Pt8Ag (I4/mmm)

The starting structure is a calculated one from the Alexandria database (agm005501103).

Our DFT code relaxed the cell in r2SCAN, with our DFT code's soft PAW datasets, plane waves to 500 eV, Gaussian smearing of 0.1 eV. That geometry also served for HLE17 (VASP). A copy was also relaxed with PBEsol (our DFT code) and the machine-learned potential PET-OMAD-S.

Computing times, on virtual CPUs of a shared Intel Xeon server
Method | k-points | One run
r2SCAN (our DFT code) | 13×13×13 | 2.8 min on 4 CPUs
r2SCAN (VASP) | 13×13×13 | not given
PBEsol (our DFT code) | 13×13×13 | 2.8 min on 2 CPUs
HLE17 (VASP) | 13×13×13 | not given
PET-OMAD-S | n/a | under 1 s on 1 CPU
One run is the wall time to compute the 9-atom cell from scratch, at fixed geometry with those k-points, plus any analysis of its bands, orbitals and charges, which differs between methods.

HLE17 is the meta-GGA TPSS with its exchange raised by a quarter and its correlation halved, for band gaps. The density of states is a broadened average over interpolated bands, and can be 20% or more from the value at the Fermi level itself.

Formation energy (eV/atom): r2SCAN gives 0.038, PBEsol gives 0.055, PET-OMAD-S gives 0.059
Volume per atom (Å³): r2SCAN gives 15.65, PBEsol gives 15.34, PET-OMAD-S gives 15.30
Density of states at E_F (states/eV per atom): r2SCAN gives 1.13, PBEsol gives 1.16, HLE17 gives 1.28
Highest phonon at Γ (cm⁻¹): PBEsol gives 189, PET-OMAD-S gives 186

It has no band gap in r2SCAN, and the states at the Fermi level are mainly Pt d.

At 0 K, PBEsol finds almost no stiffness against one strain. In r2SCAN it is unstable against its elements.

The crystal is tetragonal (I4/mmm). Its primitive cell in POSCAR format:
Pt8Ag
1.0
0 0 2.7225
5.0859 -5.0859 1.3612
5.0859 5.0859 1.3612
Ag Pt
1 8
Direct
0 0 0
0.6675 0 0.6649
0.3325 0 0.3351
0.3325 0.3351 0
0.6675 0.6649 0
0.6683 0.3317 0.3317
0.3317 0.6683 0.6683
0 0.6683 0.3317
0 0.3317 0.6683